Relaxed structures: Fe3Co4Ge2

Films of Fe3Co4Ge2 with (0001) faces were cut to different thicknesses. Each has the bulk's composition, and bare surfaces. Indices refer to the conventional cell of the ordered crystal (P-3m1). The in-plane lattice was held at the bulk's, and all atoms relaxed.

The (0001) surface of Fe3Co4Ge2 (P-3m1), 7.4 Å film, spin-polarized, relaxed in r2SCAN:
9
Lattice="4.0188 0 0 -2.0094 3.4804 0 0 0 19.5774" pbc="T T F"
Fe 2.009 1.16 6.668
Co 0 0 7.422
Ge 0 2.32 7.946
Co 2.009 1.16 9.009
Fe 0 0 9.789
Co 0 2.32 10.568
Ge 2.009 1.16 11.632
Co 0 0 12.156
Fe 0 2.32 12.91

The (0001) surface of Fe3Co4Ge2 (P-3m1), 7.4 Å film, spin-polarized, relaxed in PBEsol:
9
Lattice="3.972 0 0 -1.986 3.4398 0 0 0 19.5774" pbc="T T F"
Fe 1.986 1.147 6.68
Co 0 0 7.44
Ge 0 2.293 7.942
Co 1.986 1.147 9.023
Fe 0 0 9.789
Co 0 2.293 10.554
Ge 1.986 1.147 11.635
Co 0 0 12.138
Fe 0 2.293 12.897

The (0001) surface of Fe3Co4Ge2 (P-3m1), 14.8 Å film, spin-polarized, relaxed in r2SCAN:
18
Lattice="4.0188 0 0 -2.0094 3.4804 0 0 0 26.9531" pbc="T T F"
Fe 2.009 1.16 6.623
Co 0 0 7.407
Ge 0 2.32 7.865
Co 2.009 1.16 8.95
Fe 0 0 9.782
Co 0 2.32 10.53
Ge 2.009 1.16 11.403
Co 0 0 12.25
Fe 0 2.32 12.995
Fe 2.009 1.16 13.958
Co 0 0 14.703
Ge 0 2.32 15.55
Co 2.009 1.16 16.423
Fe 0 0 17.172
Co 0 2.32 18.003
Ge 2.009 1.16 19.088
Co 0 0 19.546
Fe 0 2.32 20.33

The (0001) surface of Fe3Co4Ge2 (P-3m1), 14.8 Å film, spin-polarized, relaxed in PBEsol:
18
Lattice="3.972 0 0 -1.986 3.4398 0 0 0 26.9531" pbc="T T F"
Fe 1.986 1.147 6.662
Co 0 0 7.448
Ge 0 2.293 7.946
Co 1.986 1.147 8.983
Fe 0 0 9.82
Co 0 2.293 10.555
Ge 1.986 1.147 11.43
Co 0 0 12.215
Fe 0 2.293 13.07
Fe 1.986 1.147 13.884
Co 0 0 14.738
Ge 0 2.293 15.523
Co 1.986 1.147 16.398
Fe 0 0 17.133
Co 0 2.293 17.97
Ge 1.986 1.147 19.007
Co 0 0 19.505
Fe 0 2.293 20.291

The (0001) surface of Fe3Co4Ge2 (P-3m1), 22.1 Å film, spin-polarized, relaxed in r2SCAN:
27
Lattice="4.0188 0 0 -2.0094 3.4804 0 0 0 34.3288" pbc="T T F"
Fe 2.009 1.16 6.555
Co 0 0 7.337
Ge 0 2.32 7.802
Co 2.009 1.16 8.887
Fe 0 0 9.715
Co 0 2.32 10.468
Ge 2.009 1.16 11.338
Co 0 0 12.191
Fe 0 2.32 12.937
Fe 2.009 1.16 13.889
Co 0 0 14.665
Ge 0 2.32 15.497
Co 2.009 1.16 16.355
Fe 0 0 17.164
Co 0 2.32 17.974
Ge 2.009 1.16 18.832
Co 0 0 19.664
Fe 0 2.32 20.439
Fe 2.009 1.16 21.392
Co 0 0 22.138
Ge 0 2.32 22.991
Co 2.009 1.16 23.86
Fe 0 0 24.614
Co 0 2.32 25.442
Ge 2.009 1.16 26.527
Co 0 0 26.992
Fe 0 2.32 27.774

The (0001) surface of Fe3Co4Ge2 (P-3m1), 22.1 Å film, spin-polarized, relaxed in PBEsol:
27
Lattice="3.972 0 0 -1.986 3.4398 0 0 0 34.3288" pbc="T T F"
Fe 1.986 1.147 6.658
Co 0 0 7.446
Ge 0 2.293 7.941
Co 1.986 1.147 8.98
Fe 0 0 9.819
Co 0 2.293 10.554
Ge 1.986 1.147 11.426
Co 0 0 12.217
Fe 0 2.293 13.067
Fe 1.986 1.147 13.875
Co 0 0 14.745
Ge 0 2.293 15.521
Co 1.986 1.147 16.361
Fe 0 0 17.164
Co 0 2.293 17.968
Ge 1.986 1.147 18.808
Co 0 0 19.583
Fe 0 2.293 20.454
Fe 1.986 1.147 21.262
Co 0 0 22.112
Ge 0 2.293 22.902
Co 1.986 1.147 23.775
Fe 0 0 24.509
Co 0 2.293 25.348
Ge 1.986 1.147 26.388
Co 0 0 26.883
Fe 0 2.293 27.671
